Trigonal LiFeGaF6 from first principles

The starting structure is that of LiMnGaF6 (P321), with Mn replaced by Fe.

Method
VASP relaxed the atoms and the lattice in PBE+U, with PBE PAW potentials (Li_sv, F, Fe_pv, Ga_d), a 520 eV cutoff, Gaussian smearing of 0.05 eV, U = 5.3 eV on Fe d and 3×3×5 k-points along the computed cell's own vectors. r2SCAN was run once at that geometry, with no U, from the same starting spins. The spins are collinear and spin–orbit coupling is left out, so no moment has an orbital part. An atom's moment is the part within a sphere round it, so the atoms' moments needn't add up to the cell's. In a test, such moments on V to Ni lay typically 0.2 to 0.4 μB from measured ordered moments. In a test, a search of spin orders like the one below ended with antiparallel spins for three in four known antiferromagnets, and with parallel ones for seven in eight ferromagnets.

Computing times, on virtual CPUs of a shared Intel Xeon server
Method | k-points | Work | Runs | Total CPU time
PBE+U (VASP) | 3×3×5 | 1 cell of 27 atoms, relaxed | 4 | 5.1 h
r2SCAN (VASP) | 3×3×5 | 1 cell of 27 atoms, fixed geometry | 1 | 82 min
A total includes any relaxation, mostly from another method's geometry, and further runs for band edges, spin states, other properties or references, whose cells and meshes can differ.

The PBE+U formation energy is against the pure elements, each relaxed by the same method but with no U on Fe. It includes the fitted corrections of Wang et al. (2021) that the Materials Project uses: −0.462 eV for each F and −2.256 eV for each Fe. In a test on known compounds, such values lay typically 0.05 eV per atom from measured enthalpies, and over 0.18 in one case of ten. It doesn't show whether the crystal is stable against other compounds.

Structure
The crystal is trigonal, P321 (No. 150), with a = 8.737 Å, c = 4.720 Å. These and the sites are of the conventional cell, and the computed one has 27 atoms.

Element | Site | Position | Spin moment in PBE+U (μB) | Spin moment in r2SCAN (μB)
Li | 3f | 0, 0.2965, 1/2 | 0.00 | 0.00
F | 6g | 0.2122, 0.1130, 0.2256 | 0.02 | 0.02
F | 6g | 0.5392, 0.1227, 0.2682 | 0.02 | 0.02
F | 6g | 0.2410, 0.4552, 0.2778 | 0.02 | 0.03
Fe | 3e | 0, 0.6407, 0 | 3.80 | 3.72
Ga | 1a | 0, 0, 0 | 0.00 | 0.00
Ga | 2d | 2/3, 1/3, 0.4912 | 0.01 | 0.01

Results
Property | Method and value
Net spin moment of the 27-atom cell | PBE+U gives 12.00 μB, r2SCAN gives 12.00 μB
Formation energy | PBE+U gives −2.905 eV/atom
Volume | PBE+U gives 11.56 Å³ per atom

In PBE+U the state given has parallel spins, and a gap at the computed k-points. Its spins started with sizes of 5 μB on Fe. The crystal was first relaxed from a start with parallel spins, and one other pattern of signs was then tried at that geometry. The first state is the one given. The other had antiparallel spins that don't cancel, with a net moment of 4.00 μB for this cell, and lay within 1 meV per atom of Fe of it, above or below. So small a difference leaves the true order open. The relaxation kept the symmetry of the atoms and their starting spins. Any distortions of under 0.02 Å were then averaged out.